Relaxed structures: CeGa2

One point defect at a time was put into CeGa2: Ga vacancy; Ce-on-Ga antisite; Ga-on-Ce antisite. The perfect cell has 24 atoms. Its lattice was held, and the atoms relaxed.

CeGa2 (P6/mmm), spin-polarized, relaxed in PBEsol:
{"group": "P6/mmm", "cell": {"a": 4.222, "c": 4.121}, "sites": [["Ce", "1a", 0, 0, 0], ["Ga", "2d", "1/3", "2/3", 0.5]]}

A neutral Ga vacancy in CeGa2 (P6/mmm), 24-atom cell, spin-polarized, relaxed in PBEsol:
{"group": "P-6m2", "cell": {"a": 8.444, "c": 8.243}, "sites": [["Ce", "2h", "1/3", "2/3", 0.2512], ["Ce", "6n", 0.3332, 0.1666, 0.254], ["Ga", "1a", 0, 0, 0], ["Ga", "1e", "2/3", "1/3", 0], ["Ga", "1f", "2/3", "1/3", 0.5], ["Ga", "3j", 0.1663, 0.3327, 0], ["Ga", "3j", 0.5003, 0.0006, 0], ["Ga", "3k", 0.0071, 0.5036, 0.5], ["Ga", "3k", 0.1565, 0.3129, 0.5]]}
